Crystal record: Ta2ZrV2N5 (P3m1)

Ta2ZrV2N5 was modelled from Ta2NbV2N5 (P3m1; itself made from TaN by substitution) by replacing Nb by Zr.

How was it computed?
We optimised the atoms and lattice with plane-wave r2SCAN in our DFT code, keeping the symmetry. For comparison we relaxed it with the hybrid HSE06 (our DFT code).

Computing times, on virtual CPUs of a shared AMD EPYC server
Method | k-points | One run
r2SCAN (our DFT code) | 12×12×2 | 54 s on 1 CPU
TM (VASP) | 12×12×2 | not given
r2SCAN+SOC (our DFT code) | 12×12×2 | 96 s on 1 CPU
HSE06 (our DFT code) | 11×11×2 | 48 s on 4 CPUs
PBEsol+DMFT (w2dynamics) | 18×18×4 | not given
One run is the wall time to compute the 10-atom cell from scratch, at fixed geometry with those k-points, plus any analysis of its bands, orbitals and charges, which differs between methods. DMFT's k-points and times are for primitive cells, which can have fewer atoms, and one run covers its bands and all the iterations of its loop.

The resistivity is only the part that phonons cause in a perfect, ordered crystal, by the Boltzmann equation with harmonic phonons and no thermal expansion. In tests, half of 74 compounds measured 1.1 to 2 times r2SCAN's value, or 1.2 to 2.1 times PBEsol's, in part from their defects. A quarter measured more, carbides often several times as much, and a few about a third less than was computed. Spin-orbit coupling is left out, and can matter with Ta: in tests with Ta, W, Re, Ir and Pt, leaving it out put the resistivity 4 to 36% low. The mean over directions is the inverse of the mean conductivity, and is near a polycrystal's value. HSE06 tends to make a metal's bands too wide and its moments too large, so a GGA is often nearer to measurement.

What does the calculation predict?
Formation energy (eV/atom): r2SCAN gives −1.285, HSE06 gives −1.210
Volume per atom (Å³): r2SCAN gives 10.20, HSE06 gives 10.04
Resistivity from phonons at 300 K (mean over directions), in μΩ cm: r2SCAN gives 32.7

It has no band gap in r2SCAN, and the states at the Fermi level are mainly Zr d, V d and Ta d. It has none in HSE06 either. Dynamical mean-field theory (PBEsol+DMFT in w2dynamics; U = 5.8 eV and J = 0.64 eV on V d; a static U of 6 eV on N p) describes the paramagnet at 600 K. Such results depend on U and J, and some true Mott insulators stay metals. The paramagnet is a Fermi liquid. It has a mass enhancement of 1.1 and no large unscreened d moment.

What is known of its stability?
At 0 K, r2SCAN finds no imaginary vibration in a supercell of 500 atoms.

Where are the atoms?
The crystal is trigonal (P3m1). Its primitive cell in extended XYZ format, in Å:
10
Lattice="2.9026 0 0 -1.4513 2.5138 0 0 0 13.9794" pbc="T T T"
N 1.451 0.838 13.873
N 1.451 0.838 3.013
N 1.451 0.838 5.574
N 1.451 0.838 8.441
N 1.451 0.838 11.043
V 0 0 4.25
V 0 0 9.746
Zr 0 0 1.459
Ta 0 0 7
Ta 0 0 12.488